Relaxed structures: Al2PAs

One point defect at a time was put into strained Al2PAs: Al vacancy (next to 1 As and 3 P); As-on-P antisite; As vacancy. The perfect cell has 52 atoms. Its lattice was held, and the atoms relaxed.

A neutral Al vacancy (next to 1 As and 3 P) in Al2PAs (R3m), under +1.2% of biaxial strain in the (0001) plane ({111} on the underlying cubic axes), 52-atom cell, relaxed in PBEsol (GPAW):
{"group": "R3", "cell": {"a": 14.382, "c": 19.212}, "sites": [["Al", "3a", 0, 0, 0.6225], ["Al", "9b", 0.0247, 0.4333, 0.7933], ["Al", "9b", 0.0263, 0.4366, 0.289], ["Al", "9b", 0.0484, 0.8749, 0.9629], ["Al", "9b", 0.0494, 0.8708, 0.4595], ["Al", "9b", 0.1033, 0.7443, 0.2881], ["Al", "9b", 0.1033, 0.7462, 0.7966], ["Al", "9b", 0.1765, 0.0505, 0.282], ["Al", "9b", 0.1789, 0.0508, 0.7963], ["As", "3a", 0, 0, 0.0266], ["As", "9b", 0.0243, 0.4357, 0.6641], ["As", "9b", 0.0512, 0.8726, 0.3308], ["As", "9b", 0.1012, 0.7446, 0.6678], ["As", "9b", 0.1792, 0.0513, 0.6675], ["P", "3a", 0, 0, 0.4985], ["P", "9b", 0.0268, 0.4387, 0.1653], ["P", "9b", 0.0496, 0.8738, 0.838], ["P", "9b", 0.1032, 0.7446, 0.1646], ["P", "9b", 0.1796, 0.0511, 0.1591]]}

A neutral As-on-P antisite in Al2PAs (R3m), under +1.2% of biaxial strain in the (0001) plane ({111} on the underlying cubic axes), 52-atom cell, relaxed in PBEsol (GPAW):
{"group": "R3", "cell": {"a": 14.382, "c": 19.212}, "sites": [["Al", "3a", 0, 0, 0.4723], ["Al", "3a", 0, 0, 0.9741], ["Al", "9b", 0.0256, 0.4363, 0.6406], ["Al", "9b", 0.0258, 0.4359, 0.136], ["Al", "9b", 0.0511, 0.8717, 0.8025], ["Al", "9b", 0.053, 0.8687, 0.3061], ["Al", "9b", 0.1025, 0.7429, 0.1352], ["Al", "9b", 0.1035, 0.7445, 0.6408], ["Al", "9b", 0.1793, 0.0508, 0.6414], ["Al", "9b", 0.1796, 0.0513, 0.1356], ["As", "3a", 0, 0, 0.3452], ["As", "3a", 0, 0, 0.8461], ["As", "9b", 0.0256, 0.436, 0.5127], ["As", "9b", 0.0515, 0.8713, 0.1784], ["As", "9b", 0.1028, 0.7438, 0.5128], ["As", "9b", 0.1803, 0.0517, 0.5136], ["P", "9b", 0.0248, 0.4347, 0.0124], ["P", "9b", 0.0509, 0.8715, 0.679], ["P", "9b", 0.1013, 0.7434, 0.0117], ["P", "9b", 0.1793, 0.0507, 0.012]]}

A neutral As vacancy in Al2PAs (R3m), under +1.2% of biaxial strain in the (0001) plane ({111} on the underlying cubic axes), 52-atom cell, spin-polarized, relaxed in PBEsol (GPAW):
{"group": "R3", "cell": {"a": 14.382, "c": 19.212}, "sites": [["Al", "3a", 0, 0, 0.1249], ["Al", "3a", 0, 0, 0.6227], ["Al", "9b", 0.0257, 0.4331, 0.2898], ["Al", "9b", 0.0268, 0.4375, 0.7944], ["Al", "9b", 0.0422, 0.8907, 0.9578], ["Al", "9b", 0.0524, 0.8722, 0.4614], ["Al", "9b", 0.0959, 0.7382, 0.2895], ["Al", "9b", 0.1035, 0.7454, 0.7953], ["Al", "9b", 0.1791, 0.0512, 0.7936], ["Al", "9b", 0.1827, 0.0553, 0.2897], ["As", "9b", 0.0349, 0.4455, 0.6659], ["As", "9b", 0.0541, 0.8736, 0.3332], ["As", "9b", 0.1115, 0.7437, 0.6667], ["As", "9b", 0.1812, 0.0553, 0.6657], ["P", "3a", 0, 0, 0.499], ["P", "9b", 0.0253, 0.4344, 0.1658], ["P", "9b", 0.0504, 0.8736, 0.8338], ["P", "9b", 0.1008, 0.742, 0.1659], ["P", "9b", 0.1788, 0.0511, 0.1661]]}
